Relaxed structures: HfSe2

Biaxial strain was applied to HfSe2 in the (0001) plane. Positive strain is tensile. The atoms and the rest of the lattice relaxed, so that the only stress is the imposed one.

HfSe2 (P-3m1), -0.75% biaxial strain in the (0001) plane, relaxed in r2SCAN+D3(BJ) (VASP):
{"group": "P-3m1", "cell": {"a": 3.716, "c": 6.219}, "sites": [["Hf", "1a", 0, 0, 0], ["Se", "2d", "1/3", "2/3", 0.2518]]}

HfSe2 (P-3m1), -0.75% biaxial strain in the (0001) plane, relaxed in rev-vdW-DF2 (Quantum ESPRESSO):
{"group": "P-3m1", "cell": {"a": 3.71, "c": 6.185}, "sites": [["Hf", "1a", 0, 0, 0], ["Se", "2d", "1/3", "2/3", 0.2561]]}

HfSe2 (P-3m1), -0.75% biaxial strain in the (0001) plane, relaxed in LDA (GPAW):
{"group": "P-3m1", "cell": {"a": 3.636, "c": 5.988}, "sites": [["Hf", "1a", 0, 0, 0], ["Se", "2d", "1/3", "2/3", 0.2644]]}

HfSe2 (P-3m1), -0.75% biaxial strain in the (0001) plane, relaxed in r2SCAN+rVV10 (VASP):
{"group": "P-3m1", "cell": {"a": 3.721, "c": 6.232}, "sites": [["Hf", "1a", 0, 0, 0], ["Se", "2d", "1/3", "2/3", 0.2516]]}

HfSe2 (P-3m1), +0.75% biaxial strain in the (0001) plane, relaxed in r2SCAN+D3(BJ) (VASP):
{"group": "P-3m1", "cell": {"a": 3.772, "c": 6.178}, "sites": [["Hf", "1a", 0, 0, 0], ["Se", "2d", "1/3", "2/3", 0.2495]]}

HfSe2 (P-3m1), +0.75% biaxial strain in the (0001) plane, relaxed in rev-vdW-DF2 (Quantum ESPRESSO):
{"group": "P-3m1", "cell": {"a": 3.766, "c": 6.142}, "sites": [["Hf", "1a", 0, 0, 0], ["Se", "2d", "1/3", "2/3", 0.2539]]}

HfSe2 (P-3m1), +0.75% biaxial strain in the (0001) plane, relaxed in LDA (GPAW):
{"group": "P-3m1", "cell": {"a": 3.691, "c": 5.954}, "sites": [["Hf", "1a", 0, 0, 0], ["Se", "2d", "1/3", "2/3", 0.2617]]}

HfSe2 (P-3m1), +0.75% biaxial strain in the (0001) plane, relaxed in r2SCAN+rVV10 (VASP):
{"group": "P-3m1", "cell": {"a": 3.777, "c": 6.188}, "sites": [["Hf", "1a", 0, 0, 0], ["Se", "2d", "1/3", "2/3", 0.2495]]}

HfSe2 (P-3m1), +1.5% biaxial strain in the (0001) plane, relaxed in r2SCAN+D3(BJ) (VASP):
{"group": "P-3m1", "cell": {"a": 3.8, "c": 6.157}, "sites": [["Hf", "1a", 0, 0, 0], ["Se", "2d", "1/3", "2/3", 0.2484]]}

HfSe2 (P-3m1), +1.5% biaxial strain in the (0001) plane, relaxed in rev-vdW-DF2 (Quantum ESPRESSO):
{"group": "P-3m1", "cell": {"a": 3.794, "c": 6.121}, "sites": [["Hf", "1a", 0, 0, 0], ["Se", "2d", "1/3", "2/3", 0.2528]]}

HfSe2 (P-3m1), +1.5% biaxial strain in the (0001) plane, relaxed in LDA (GPAW):
{"group": "P-3m1", "cell": {"a": 3.719, "c": 5.938}, "sites": [["Hf", "1a", 0, 0, 0], ["Se", "2d", "1/3", "2/3", 0.2603]]}

HfSe2 (P-3m1), +1.5% biaxial strain in the (0001) plane, relaxed in r2SCAN+rVV10 (VASP):
{"group": "P-3m1", "cell": {"a": 3.805, "c": 6.165}, "sites": [["Hf", "1a", 0, 0, 0], ["Se", "2d", "1/3", "2/3", 0.2484]]}

HfSe2 (P-3m1), +1.5% biaxial strain in the (0001) plane, other dimensions held, relaxed in r2SCAN+D3(BJ) (VASP):
{"group": "P-3m1", "cell": {"a": 3.8, "c": 6.199}, "sites": [["Hf", "1a", 0, 0, 0], ["Se", "2d", "1/3", "2/3", 0.2469]]}

HfSe2 (P-3m1), +1.5% biaxial strain in the (0001) plane, other dimensions held, relaxed in rev-vdW-DF2 (Quantum ESPRESSO):
{"group": "P-3m1", "cell": {"a": 3.794, "c": 6.164}, "sites": [["Hf", "1a", 0, 0, 0], ["Se", "2d", "1/3", "2/3", 0.2512]]}

HfSe2 (P-3m1), +1.5% biaxial strain in the (0001) plane, other dimensions held, relaxed in LDA (GPAW):
{"group": "P-3m1", "cell": {"a": 3.719, "c": 5.971}, "sites": [["Hf", "1a", 0, 0, 0], ["Se", "2d", "1/3", "2/3", 0.259]]}

HfSe2 (P-3m1), +1.5% biaxial strain in the (0001) plane, other dimensions held, relaxed in r2SCAN+rVV10 (VASP):
{"group": "P-3m1", "cell": {"a": 3.805, "c": 6.21}, "sites": [["Hf", "1a", 0, 0, 0], ["Se", "2d", "1/3", "2/3", 0.2468]]}
